Computed properties of NaLiSbNbS6 (R3)

This crystal was built from Li2TaNbS6 (R3; itself made from LiTaO3 by substitution) by replacing Ta by P, then replacing 50% of the Li by Na in an ordered pattern, then replacing P by Sb.

Structure relaxed by PBE in the program VASP. Also run on that structure: the hybrid PBE0@PBE (GPAW). Relaxed separately: the machine-learned potential MACE-MPA-0.

Computing times, on virtual CPUs of a shared server
Method | k-points | One run
PBE (VASP) | 5×5×5 | not given
PBE0@PBE (GPAW) | 3×3×3 | 4.6 min on 2 CPUs
MACE-MPA-0 | n/a | under 1 s on 1 CPU
One run is the wall time to compute the 10-atom cell from scratch, at fixed geometry with those k-points, plus any analysis of its bands, orbitals and charges, which differs between methods.

An atom moved by 1.2 Å as the cell relaxed, so its bonds may not be those that it was built with. The formation energy's elemental references include the S8 molecule. In PBE, the conduction edge lies off the points of symmetry and was only roughly located, which at times puts the electron mass 10% or more off.

data_NaLiSbNbS6
_symmetry_space_group_name_H-M 'R3'
_symmetry_Int_Tables_number 146
_cell_length_a 6.367
_cell_length_b 6.367
_cell_length_c 21.756
_cell_angle_alpha 90
_cell_angle_beta 90
_cell_angle_gamma 120
loop_
_atom_site_label
_atom_site_fract_x
_atom_site_fract_y
_atom_site_fract_z
Na1 0 0 0.7029
Li1 0 0 0.2104
S1 0.6501 0.011 0.1365
S2 0.0304 0.3787 0.2671
Nb1 0 0 0.5184
Sb1 0 0 0.881

Property | Method and value
Band gap (eV) | PBE gives 0.58, PBE0@PBE gives 2.02
Formation energy (eV/atom) | PBE gives −0.713, MACE-MPA-0 gives −0.708
Volume per atom (Å³) | PBE gives 25.46, MACE-MPA-0 gives 24.57
Bulk modulus (GPa) | MACE-MPA-0 gives 26
Harmonic-mean electron mass (m_e) | PBE gives 0.345

In PBE the gap is nearly direct; the valence edge is mainly S p; the conduction edge is mainly Nb d and S p.

At 0 K, MACE-MPA-0 finds no imaginary vibration in a supercell of 80 atoms.